Relaxed structures: Ga5AlP3Sb3

One point defect at a time was put into Ga5AlP3Sb3: Sb-on-P antisite (site 3 of 3); Ga vacancy (site 4 of 5); P interstitial. The perfect cell has 36 atoms. Its lattice was held, and the atoms relaxed.

A neutral Sb-on-P antisite (site 3 of 3) in Ga5AlP3Sb3 (P3m1), 36-atom cell, relaxed in PBE (VASP):
{"group": "P31m", "cell": {"a": 7.154, "c": 20.48}, "sites": [["Al", "1a", 0, 0, 0.0145], ["Al", "2b", "1/3", "2/3", 0.0099], ["Ga", "1a", 0, 0, 0.3271], ["Ga", "1a", 0, 0, 0.6784], ["Ga", "2b", "1/3", "2/3", 0.3139], ["Ga", "2b", "1/3", "2/3", 0.6815], ["Ga", "3c", 0, 0.6428, 0.1601], ["Ga", "3c", 0, 0.6621, 0.4985], ["Ga", "3c", 0, 0.6692, 0.8294], ["P", "2b", "1/3", "2/3", 0.1973], ["P", "3c", 0, 0.6621, 0.043], ["P", "3c", 0, 0.6683, 0.713], ["Sb", "1a", 0, 0, 0.1994], ["Sb", "1a", 0, 0, 0.5461], ["Sb", "1a", 0, 0, 0.8825], ["Sb", "2b", "1/3", "2/3", 0.5501], ["Sb", "2b", "1/3", "2/3", 0.879], ["Sb", "3c", 0, 0.6588, 0.369]]}

A neutral Ga vacancy (site 4 of 5) in Ga5AlP3Sb3 (P3m1), 36-atom cell, spin-polarized, relaxed in PBE (VASP):
{"group": "P31m", "cell": {"a": 7.154, "c": 20.48}, "sites": [["Al", "3c", 0, 0.3284, 0.0195], ["Ga", "1a", 0, 0, 0.4918], ["Ga", "1a", 0, 0, 0.831], ["Ga", "2b", "1/3", "2/3", 0.1658], ["Ga", "2b", "1/3", "2/3", 0.4955], ["Ga", "2b", "1/3", "2/3", 0.8308], ["Ga", "3c", 0, 0.3327, 0.679], ["Ga", "3c", 0, 0.3388, 0.3085], ["P", "1a", 0, 0, 0.0485], ["P", "1a", 0, 0, 0.714], ["P", "2b", "1/3", "2/3", 0.0472], ["P", "2b", "1/3", "2/3", 0.7136], ["P", "3c", 0, 0.3485, 0.1958], ["Sb", "1a", 0, 0, 0.3616], ["Sb", "2b", "1/3", "2/3", 0.3659], ["Sb", "3c", 0, 0.3311, 0.5466], ["Sb", "3c", 0, 0.3331, 0.8846]]}

A neutral P interstitial in Ga5AlP3Sb3 (P3m1), 36-atom cell, relaxed in PBE (VASP):
37
Lattice="6.1958 3.5772 0 0 -7.1543 0 0 0 -20.4804" pbc="T T T"
Sb 6.018 -1.119 -18.174
Sb 4.033 -4.762 -18.137
Sb 1.991 -1.147 -18.043
Ga 1.888 -5.853 -17.102
Ga 4.049 -2.411 -17.02
Ga 6.109 1.244 -17.032
P 1.753 -5.037 -14.936
P 4.147 -2.554 -14.667
P 0.055 -2.326 -14.675
Ga 5.836 -1.018 -13.989
Ga 2.166 -1.666 -13.787
P 2.744 0.689 -13.691
Ga 4.517 2.434 -13.687
Ga 2.132 1.063 -11.391
Sb 6.106 -1.186 -11.302
Sb 2.116 -1.525 -11.091
Sb 4.327 2.416 -11.013
Ga 0.041 -2.542 -9.914
Ga 4.249 -2.398 -9.898
Sb 2.061 -5.951 -7.832
Sb 0.017 -2.424 -7.299
Sb 4.18 -2.374 -7.286
Ga 0.188 -4.869 -6.355
Ga 2.081 -1.019 -6.444
Ga 3.993 2.291 -6.431
P 2.044 -1.148 -4.059
P 0.001 -4.766 -3.992
P 4.087 -4.771 -4.043
Ga 4.091 -2.372 -3.38
Ga 6.182 1.225 -3.377
Ga 2.047 -5.954 -3.302
P 4.076 -2.357 -0.973
P 6.171 1.239 -0.971
P 2.026 -5.934 -0.905
Al 6.13 -1.147 -0.37
Al 4.104 -4.737 -0.336
Al 2.03 -1.16 -0.28
